Relaxed structures: HfO2

Hydrostatic pressure was applied to HfO2. The atoms and the lattice relaxed at each pressure.

HfO2 (Fm-3m), at 4 GPa, relaxed in PBE (VASP):
{"group": "Fm-3m", "cell": {"a": 5.047}, "sites": [["Hf", "4a", 0, 0, 0], ["O", "8c", 0.25, 0.25, 0.25]]}

HfO2 (Fm-3m), at 8 GPa, relaxed in PBE (VASP):
{"group": "Fm-3m", "cell": {"a": 5.022}, "sites": [["Hf", "4a", 0, 0, 0], ["O", "8c", 0.25, 0.25, 0.25]]}

HfO2 (Fm-3m), at 12 GPa, relaxed in PBE (VASP):
{"group": "Fm-3m", "cell": {"a": 5.0}, "sites": [["Hf", "4a", 0, 0, 0], ["O", "8c", 0.25, 0.25, 0.25]]}
